Relaxed structures: CdS

Films of CdS with (11-20) faces were cut to different thicknesses. Each has the bulk's composition, and bare surfaces. The in-plane lattice was held at the bulk's, and all atoms relaxed.

The (11-20) surface of CdS (P63mc), 10.3 Å film, relaxed in PBEsol (VASP):
20
Lattice="6.7209 0 0 0 7.1529 0 0 0 21.2601" pbc="T T F"
S 4.191 1.326 6.354
S 0.83 5.827 6.354
Cd 6.494 0.793 6.951
Cd 3.133 6.36 6.951
Cd 3.45 2.39 8.499
Cd 0.089 4.762 8.499
S 0.896 2.357 8.552
S 4.256 4.796 8.552
Cd 0.072 1.182 10.63
S 4.246 1.228 10.63
S 0.885 5.925 10.63
Cd 3.433 5.971 10.63
S 0.896 2.357 12.708
S 4.256 4.796 12.708
Cd 3.45 2.39 12.761
Cd 0.089 4.762 12.761
Cd 6.494 0.793 14.309
Cd 3.133 6.36 14.309
S 4.191 1.326 14.907
S 0.83 5.827 14.907
